Relaxed structures: In3As2Sb

In In3As2Sb, a fraction x of the Sb atoms was replaced by P. Every composition used one cell of 12 atoms with 2 of these sites, and the atoms and the lattice relaxed.

In3As2Sb (Cm), relaxed in PBE (VASP):
{"group": "Cm", "cell": {"a": 7.762, "b": 13.448, "c": 4.478, "beta": 125.23}, "sites": [["As", "4b", 0.0006, 0.3319, 0.0005], ["In", "2a", 0.2716, 0, 0.7718], ["In", "4b", 0.2397, 0.3254, 0.7397], ["Sb", "2a", 0.4979, 0.5, 0.998]]}

In3As2P (Cm), relaxed in PBE (VASP):
{"group": "Cm", "cell": {"a": 7.486, "b": 12.97, "c": 4.317, "beta": 125.21}, "sites": [["As", "4b", 0.001, 0.3339, 0.0008], ["In", "2a", 0.2602, 0.5, 0.2606], ["In", "4b", 0.2445, 0.1623, 0.2443], ["P", "2a", 0.4988, 0.5, 0.9991]]}
